Relaxed structures: Ag2GaBS4

Films of Ag2GaBS4 with (100) faces were cut to different thicknesses. Each has the bulk's composition, and bare surfaces. The in-plane lattice was held at the bulk's, and all atoms relaxed.

Ag2GaBS4 (I-4), relaxed in r2SCAN+rVV10:
{"group": "I-4", "cell": {"a": 5.591, "c": 9.485}, "sites": [["Ag", "2a", 0, 0, 0], ["Ag", "2d", 0, 0.5, 0.75], ["B", "2c", 0, 0.5, 0.25], ["Ga", "2b", 0, 0, 0.5], ["S", "8g", 0.1862, 0.2802, 0.3631]]}

The (100) surface of Ag2GaBS4 (I-4), 5.5 Å film, relaxed in HSE06:
16
Lattice="9.5767 0 0 0 5.6169 0 0 0 18.1564" pbc="T T F"
S 7.352 1.796 6.893
S 8.679 4.891 7.34
Ag 5.206 2.859 7.51
Ag 1.282 0.234 7.716
B 7.409 0.402 8.196
S 3.225 1.564 8.282
Ga 8.777 2.864 8.371
S 5.954 4.929 8.732
S 1.165 3.497 9.425
Ga 3.988 5.561 9.785
S 8.013 1.245 9.874
B 2.621 2.407 9.96
Ag 6.07 2.575 10.44
Ag 0.418 5.566 10.647
S 3.891 3.535 10.817
S 2.563 1.013 11.263

The (100) surface of Ag2GaBS4 (I-4), 5.5 Å film, relaxed in PBEsol:
16
Lattice="9.6669 0 0 0 5.4966 0 0 0 18.1564" pbc="T T F"
S 7.366 1.77 6.893
S 8.798 4.809 7.311
Ag 5.251 2.744 7.591
Ag 1.23 0.33 7.794
B 7.481 0.374 8.192
S 3.25 1.542 8.278
Ga 8.918 2.768 8.34
S 6.041 4.773 8.754
S 1.207 3.472 9.402
Ga 4.084 5.477 9.816
S 8.084 1.207 9.878
B 2.648 2.374 9.964
Ag 6.064 2.418 10.363
Ag 0.417 0.004 10.565
S 3.964 3.436 10.845
S 2.533 0.978 11.263

The (100) surface of Ag2GaBS4 (I-4), 5.5 Å film, relaxed in r2SCAN:
16
Lattice="9.547 0 0 0 5.6103 0 0 0 18.1564" pbc="T T F"
S 7.332 1.792 6.858
S 8.672 4.867 7.302
Ag 5.197 2.814 7.542
Ag 1.245 0.284 7.764
B 7.387 0.382 8.152
S 3.208 1.576 8.305
Ga 8.773 2.843 8.35
S 5.92 4.913 8.682
S 1.147 3.502 9.475
Ga 4 5.572 9.807
S 7.981 1.229 9.851
B 2.613 2.423 10.004
Ag 6.019 2.521 10.392
Ag 0.423 5.602 10.614
S 3.899 3.548 10.854
S 2.559 1.013 11.299

The (100) surface of Ag2GaBS4 (I-4), 5.5 Å film, relaxed in r2SCAN+rVV10:
16
Lattice="9.4838 0 0 0 5.5909 0 0 0 18.1564" pbc="T T F"
S 7.28 1.777 6.835
S 8.623 4.84 7.275
Ag 5.158 2.797 7.536
Ag 1.242 0.277 7.787
B 7.336 0.369 8.129
S 3.186 1.582 8.328
Ga 8.721 2.825 8.332
S 5.874 4.886 8.666
S 1.132 3.5 9.49
S 7.928 1.214 9.828
Ga 3.979 5.562 9.825
B 2.595 2.427 10.028
Ag 5.984 2.518 10.369
Ag 0.416 5.589 10.62
S 3.881 3.547 10.881
S 2.538 1.018 11.321

The (100) surface of Ag2GaBS4 (I-4), 8.2 Å film, relaxed in HSE06:
24
Lattice="9.5767 0 0 0 5.6169 0 0 0 20.9046" pbc="T T F"
S 5.185 5.581 6.298
S 8.008 4.283 6.592
B 6.415 4.774 7.346
Ag 3.234 4.817 7.575
Ag 5.842 1.9 7.82
Ga 9.179 3.227 8.198
S 8.391 1.266 8.64
S 6.016 4.326 9.092
S 1.538 3.946 9.152
S 3.468 1.604 9.29
Ag 0.049 0 10.452
Ga 4.558 0 10.452
B 2.525 2.808 10.452
Ag 7.602 2.808 10.452
S 3.468 4.013 11.614
S 6.016 1.291 11.813
S 1.538 1.671 11.753
S 8.391 4.351 12.264
Ga 9.179 2.39 12.707
Ag 5.842 3.717 13.085
Ag 3.234 0.8 13.329
B 6.415 0.843 13.559
S 8.008 1.334 14.313
S 5.185 0.036 14.606

The (100) surface of Ag2GaBS4 (I-4), 8.2 Å film, relaxed in PBEsol:
24
Lattice="9.6669 0 0 0 5.4966 0 0 0 20.9046" pbc="T T F"
S 5.261 0.093 6.472
S 8.101 4.233 6.633
B 6.535 4.703 7.432
Ag 3.402 4.63 7.714
Ag 5.518 2.177 7.833
Ga 9.27 3.176 8.258
S 8.484 1.193 8.661
S 1.581 3.902 9.157
S 6.162 4.217 9.179
S 3.446 1.55 9.278
Ag 0.045 0 10.452
Ga 4.617 0 10.452
B 2.513 2.748 10.452
Ag 7.81 2.748 10.452
S 3.446 3.947 11.626
S 6.162 1.279 11.726
S 1.581 1.594 11.747
S 8.484 4.304 12.244
Ga 9.27 2.321 12.647
Ag 5.518 3.319 13.072
Ag 3.402 0.866 13.19
B 6.535 0.794 13.473
S 8.101 1.263 14.271
S 5.261 5.403 14.433

The (100) surface of Ag2GaBS4 (I-4), 8.2 Å film, relaxed in r2SCAN:
24
Lattice="9.547 0 0 0 5.6103 0 0 0 20.9046" pbc="T T F"
S 5.156 5.575 6.312
S 7.982 4.264 6.587
B 6.391 4.753 7.347
Ag 3.247 4.784 7.619
Ag 5.808 1.894 7.858
Ga 9.147 3.228 8.209
S 8.368 1.254 8.624
S 6.005 4.307 9.104
S 1.529 3.956 9.158
S 3.452 1.594 9.28
Ag 0.015 0 10.452
Ga 4.551 0 10.452
B 2.52 2.805 10.452
Ag 7.631 2.805 10.452
S 3.452 4.016 11.625
S 1.529 1.654 11.747
S 6.005 1.303 11.8
S 8.368 4.356 12.281
Ga 9.147 2.382 12.696
Ag 5.808 3.717 13.047
Ag 3.247 0.827 13.285
B 6.391 0.857 13.558
S 7.982 1.346 14.317
S 5.156 0.036 14.593

The (100) surface of Ag2GaBS4 (I-4), 8.2 Å film, relaxed in r2SCAN+rVV10:
24
Lattice="9.4838 0 0 0 5.5909 0 0 0 20.9046" pbc="T T F"
S 5.114 5.566 6.316
S 7.936 4.25 6.583
B 6.349 4.742 7.346
Ag 3.228 4.758 7.634
Ag 5.767 1.89 7.88
Ga 9.089 3.219 8.209
S 8.312 1.243 8.617
S 5.972 4.296 9.108
S 1.518 3.953 9.17
S 3.427 1.59 9.273
Ga 4.521 0 10.452
Ag 9.478 0 10.452
B 2.502 2.795 10.452
Ag 7.589 2.795 10.452
S 3.427 4.001 11.632
S 1.518 1.638 11.735
S 5.972 1.295 11.797
S 8.312 4.348 12.288
Ga 9.089 2.372 12.695
Ag 5.767 3.701 13.024
Ag 3.228 0.833 13.271
B 6.349 0.849 13.558
S 7.936 1.341 14.322
S 5.114 0.025 14.589

The (100) surface of Ag2GaBS4 (I-4), 11.0 Å film, relaxed in HSE06:
32
Lattice="9.5767 0 0 0 5.6169 0 0 0 23.6529" pbc="T T F"
S 5.613 0.618 6.445
S 8.1 4.432 6.597
Ag 3.538 5.135 7.5
B 6.919 5.549 7.606
Ag 5.232 2.664 7.691
Ga 9.079 3.122 8.066
S 8.177 1.184 8.698
S 1.512 3.846 8.956
S 6.088 4.531 9.047
S 3.463 1.558 9.4
Ag 0.068 5.448 10.274
B 2.383 2.793 10.384
Ga 4.694 0 10.517
Ag 7.16 2.638 10.551
S 1.168 1.802 11.497
S 3.421 3.998 11.508
S 8.209 4.427 12.145
S 5.957 1.007 12.156
Ag 2.372 0.17 13.102
Ga 9.482 2.809 13.136
B 7.171 0.016 13.269
Ag 4.856 2.978 13.379
S 8.252 1.25 14.253
S 1.299 3.894 14.605
S 6.3 4.579 14.697
S 3.389 1.625 14.955
Ga 4.291 5.303 15.587
Ag 0.444 0.144 15.962
B 2.13 2.876 16.047
Ag 8.326 3.29 16.153
S 3.311 3.994 17.055
S 0.825 2.19 17.208

The (100) surface of Ag2GaBS4 (I-4), 11.0 Å film, relaxed in PBEsol:
32
Lattice="9.6669 0 0 0 5.4966 0 0 0 23.6529" pbc="T T F"
S 5.571 0.572 6.571
S 8.119 4.31 6.688
Ag 3.598 4.894 7.699
B 6.927 5.392 7.681
Ag 5.243 2.554 7.891
Ga 9.128 3.138 8.264
S 8.27 1.12 8.752
S 1.584 3.793 9.008
S 6.146 4.395 9.148
S 3.461 1.501 9.411
Ag 0.076 5.306 10.246
B 2.417 2.726 10.432
Ag 7.347 2.588 10.525
Ga 4.74 0.02 10.567
S 1.221 1.683 11.516
S 3.487 3.894 11.57
S 6.054 1.065 12.137
S 8.32 4.351 12.083
Ag 2.513 0.16 13.128
Ga 9.573 2.728 13.086
B 7.251 0.023 13.221
Ag 4.91 2.939 13.406
S 8.295 1.248 14.242
S 1.313 3.85 14.505
S 6.417 4.452 14.645
S 3.437 1.628 14.901
Ga 4.294 5.107 15.388
Ag 0.409 0.194 15.762
B 2.094 2.853 15.972
Ag 8.431 3.351 15.954
S 3.286 3.935 16.965
S 0.738 2.176 17.082

The (100) surface of Ag2GaBS4 (I-4), 11.0 Å film, relaxed in r2SCAN:
32
Lattice="9.547 0 0 0 5.6103 0 0 0 23.6529" pbc="T T F"
S 5.533 0.582 6.462
S 8.058 4.397 6.589
Ag 3.524 5.006 7.562
B 6.857 5.49 7.584
Ag 5.207 2.623 7.753
Ga 9.051 3.127 8.088
S 8.174 1.176 8.681
S 1.528 3.847 8.949
S 6.083 4.503 9.077
S 3.439 1.526 9.396
Ag 0.068 5.423 10.259
B 2.388 2.777 10.391
Ag 7.191 2.609 10.537
Ga 4.686 5.606 10.525
S 1.166 1.782 11.501
S 3.423 3.987 11.521
S 8.197 4.429 12.132
S 5.94 1.023 12.152
Ag 2.418 0.196 13.116
Ga 9.459 2.81 13.128
B 7.161 0.028 13.262
Ag 4.842 2.992 13.394
S 8.212 1.279 14.257
S 1.309 3.912 14.576
S 6.302 4.569 14.704
S 3.4 1.63 14.972
Ga 4.277 5.288 15.565
Ag 0.433 0.182 15.9
B 2.084 2.925 16.069
Ag 8.297 3.409 16.091
S 3.285 4.019 17.064
S 0.759 2.223 17.191

The (100) surface of Ag2GaBS4 (I-4), 11.0 Å film, relaxed in r2SCAN+rVV10:
32
Lattice="9.4838 0 0 0 5.5909 0 0 0 23.6529" pbc="T T F"
S 5.481 0.576 6.476
S 8.008 4.378 6.586
Ag 3.494 4.972 7.582
B 6.814 5.469 7.589
Ag 5.179 2.608 7.784
Ga 8.995 3.116 8.088
S 8.125 1.167 8.686
S 1.525 3.84 8.953
S 6.059 4.484 9.091
S 3.409 1.514 9.395
Ag 0.065 5.394 10.266
B 2.372 2.767 10.393
Ag 7.143 2.583 10.548
Ga 4.656 5.584 10.524
S 1.146 1.775 11.495
S 3.399 3.972 11.526
S 8.141 4.414 12.127
S 5.888 1.021 12.158
Ag 2.401 0.212 13.105
Ga 9.397 2.803 13.129
B 7.114 0.028 13.26
Ag 4.807 2.992 13.387
S 8.151 1.282 14.258
S 1.317 3.902 14.562
S 6.267 4.547 14.7
S 3.383 1.628 14.967
Ga 4.254 5.27 15.565
Ag 0.437 0.188 15.869
B 2.072 2.918 16.064
Ag 8.235 3.415 16.071
S 3.267 4.008 17.067
S 0.739 2.22 17.177

The (100) surface of Ag2GaBS4 (I-4), 13.7 Å film, relaxed in HSE06:
40
Lattice="9.5767 0 0 0 5.6169 0 0 0 26.4012" pbc="T T F"
S 5.581 0.598 6.44
S 8.056 4.396 6.556
Ag 3.508 5.123 7.511
B 6.905 5.528 7.579
Ag 5.232 2.66 7.664
Ga 9.079 3.118 8.023
S 8.233 1.146 8.614
S 1.504 3.845 8.925
S 6.087 4.521 9.036
S 3.472 1.582 9.4
Ag 0.094 5.474 10.266
Ag 7.312 2.694 10.435
B 2.376 2.811 10.374
Ga 4.704 0.015 10.508
S 1.191 1.817 11.52
S 3.36 4.053 11.496
S 6.102 1.053 12.014
S 8.305 4.412 12.156
Ag 2.198 0 13.201
B 7.195 0 13.201
Ag 4.743 2.808 13.201
Ga 9.562 2.808 13.201
S 8.305 1.205 14.245
S 6.102 4.563 14.387
S 3.36 1.564 14.906
S 1.191 3.8 14.881
Ga 4.704 5.602 15.893
B 2.376 2.806 16.027
Ag 7.312 2.923 15.966
Ag 0.094 0.143 16.136
S 3.472 4.035 17.001
S 6.087 1.096 17.365
S 1.504 1.772 17.476
S 8.233 4.471 17.787
Ga 9.079 2.499 18.378
Ag 5.232 2.957 18.737
B 6.905 0.089 18.822
Ag 3.508 0.494 18.891
S 8.056 1.221 19.845
S 5.581 5.019 19.961

The (100) surface of Ag2GaBS4 (I-4), 13.7 Å film, relaxed in PBEsol:
40
Lattice="9.6669 0 0 0 5.4966 0 0 0 26.4012" pbc="T T F"
S 5.542 0.548 6.6
S 8.077 4.272 6.682
Ag 3.575 4.893 7.733
B 6.914 5.369 7.694
Ag 5.236 2.552 7.876
Ga 9.132 3.133 8.252
S 8.326 1.078 8.687
S 1.582 3.795 8.999
S 6.145 4.369 9.171
S 3.48 1.52 9.461
Ag 0.076 5.305 10.275
Ag 7.491 2.62 10.45
B 2.408 2.746 10.451
Ga 4.743 0.006 10.597
S 1.195 1.724 11.536
S 3.392 3.948 11.611
S 6.205 1.079 12.026
S 8.4 4.317 12.14
Ag 2.199 0 13.201
B 7.281 0 13.201
Ga 0.01 2.748 13.201
Ag 4.845 2.748 13.201
S 8.4 1.179 14.261
S 6.205 4.418 14.375
S 3.392 1.548 14.79
S 1.195 3.773 14.865
Ga 4.743 5.491 15.804
B 2.408 2.75 15.95
Ag 7.491 2.876 15.952
Ag 0.076 0.192 16.127
S 3.48 3.977 16.941
S 6.145 1.127 17.23
S 1.582 1.701 17.402
S 8.326 4.418 17.714
Ga 9.132 2.364 18.149
Ag 5.236 2.944 18.525
B 6.914 0.127 18.707
Ag 3.575 0.604 18.668
S 8.077 1.224 19.719
S 5.542 4.948 19.801

The (100) surface of Ag2GaBS4 (I-4), 13.7 Å film, relaxed in r2SCAN:
40
Lattice="9.547 0 0 0 5.6103 0 0 0 26.4012" pbc="T T F"
S 5.501 0.562 6.459
S 8.006 4.348 6.558
Ag 3.497 5.004 7.571
B 6.837 5.463 7.561
Ag 5.203 2.622 7.719
Ga 9.043 3.126 8.067
S 8.242 1.123 8.587
S 1.52 3.851 8.924
S 6.072 4.491 9.071
S 3.448 1.555 9.405
Ag 0.087 5.446 10.27
Ag 7.362 2.661 10.399
B 2.38 2.801 10.386
Ga 4.689 0.011 10.524
S 1.18 1.805 11.521
S 3.357 4.044 11.521
S 6.098 1.066 12.005
S 8.283 4.399 12.149
Ag 2.181 0 13.201
B 7.178 0 13.201
Ag 4.753 2.805 13.201
Ga 9.539 2.805 13.201
S 8.283 1.211 14.252
S 6.098 4.544 14.396
S 3.357 1.566 14.88
S 1.18 3.806 14.88
Ga 4.689 5.599 15.877
B 2.38 2.809 16.015
Ag 7.362 2.949 16.003
Ag 0.087 0.164 16.131
S 3.448 4.056 16.996
S 6.072 1.119 17.33
S 1.52 1.759 17.477
S 8.242 4.487 17.814
Ga 9.043 2.485 18.334
Ag 5.203 2.988 18.682
B 6.837 0.147 18.84
Ag 3.497 0.606 18.831
S 8.006 1.262 19.843
S 5.501 5.049 19.942

The (100) surface of Ag2GaBS4 (I-4), 13.7 Å film, relaxed in r2SCAN+rVV10:
40
Lattice="9.4838 0 0 0 5.5909 0 0 0 26.4012" pbc="T T F"
S 5.455 0.553 6.48
S 7.945 4.311 6.56
Ag 3.471 4.97 7.597
B 6.8 5.44 7.576
Ag 5.175 2.606 7.748
Ga 8.988 3.104 8.07
S 8.205 1.094 8.585
S 1.514 3.838 8.932
S 6.045 4.469 9.092
S 3.422 1.541 9.412
Ag 0.086 5.41 10.291
Ag 7.324 2.627 10.391
B 2.363 2.788 10.394
Ga 4.659 0.005 10.534
S 1.16 1.794 11.522
S 3.329 4.028 11.534
S 6.056 1.068 12.008
S 8.22 4.379 12.148
Ag 2.149 0 13.201
B 7.129 0 13.201
Ag 4.721 2.795 13.201
Ga 9.473 2.795 13.201
S 8.22 1.212 14.254
S 6.056 4.523 14.394
S 3.329 1.563 14.867
S 1.16 3.797 14.879
Ga 4.659 5.586 15.867
B 2.363 2.803 16.008
Ag 7.324 2.964 16.01
Ag 0.086 0.181 16.11
S 3.422 4.05 16.989
S 6.045 1.122 17.309
S 1.514 1.753 17.469
S 8.205 4.497 17.817
Ga 8.988 2.487 18.331
Ag 5.175 2.985 18.653
B 6.8 0.151 18.825
Ag 3.471 0.621 18.804
S 7.945 1.28 19.841
S 5.455 5.037 19.921
